Computed properties of Fe3Co3Pt2 (P21/m)

This crystal was derived from Co3Pt (Pmmn) by making a 2 + 2 superlattice of Co and Fe (100) planes ({0001} on the underlying hexagonal axes).

Method
PBEsol: plane-wave DFT (VASP), gave the structure
PET-OMat-S: machine-learned potential, relaxed for itself
r2SCAN: meta-GGA DFT (GPAW), at the PBEsol geometry

Computing times, on virtual CPUs of a shared Intel Xeon server
Method | k-points | One run
PBEsol (VASP) | 7×6×4 | not given
r2SCAN (GPAW) | 7×6×4 | 30 min on 8 CPUs
PET-OMat-S | n/a | under 1 s on 1 CPU
PBEsol+DMFT (w2dynamics) | 8×8×4 | not given
One run is the wall time to compute the 16-atom cell from scratch, at fixed geometry with those k-points, plus any analysis of its bands, orbitals and charges, which differs between methods. DMFT's k-points and times are for primitive cells, which can have fewer atoms, and one run covers its bands and all the iterations of its loop.

The density of states is a broadened average over interpolated bands, and can be 20% or more from the value at the Fermi level itself. The spins were started parallel, and another order may lie lower.

Structure
data_Fe3Co3Pt2
_symmetry_space_group_name_H-M 'P21/m'
_symmetry_Int_Tables_number 11
_cell_length_a 4.475
_cell_length_b 5.14
_cell_length_c 8.351
_cell_angle_alpha 90
_cell_angle_beta 90.43
_cell_angle_gamma 90
loop_
_atom_site_label
_atom_site_fract_x
_atom_site_fract_y
_atom_site_fract_z
Fe1 0.1747 0.25 0.6314
Co1 0.1833 0.25 0.1223
Fe2 0.3436 0.5007 0.3715
Co2 0.3385 0.0017 0.8772
Pt1 0.8421 0.25 0.3718
Pt2 0.1655 0.75 0.1226

Stability
At 0 K, PET-OMat-S finds no imaginary vibration in a supercell of 64 atoms.

Properties
Formation energy (eV/atom): PBEsol gives −0.047, PET-OMat-S gives −0.080
Spin moment per atom (μB): PBEsol gives 1.69, r2SCAN gives 1.85
Volume per atom (Å³): PBEsol gives 12.01, PET-OMat-S gives 11.57
Bulk modulus (GPa): PET-OMat-S gives 202
Density of states within 0.4 eV of E_F (states/eV per atom): PBEsol gives 1.12, r2SCAN gives 0.77

It has no band gap in PBEsol, and the states at the Fermi level are mainly Fe d and Co d. The force field EAM has no result, as it relaxes the crystal to another structure. Dynamical mean-field theory (PBEsol+DMFT in w2dynamics; U = 7.3 eV and J = 0.88 eV on Co d; U = 6.6 eV and J = 0.82 eV on Fe d) describes the paramagnet at 600 K. Such results depend on U and J. The paramagnet is a metal whose quasiparticles are damped, so its mass enhancement is rough. It has a mass enhancement of 3.0 and unscreened d moments of up to 1.9 μB.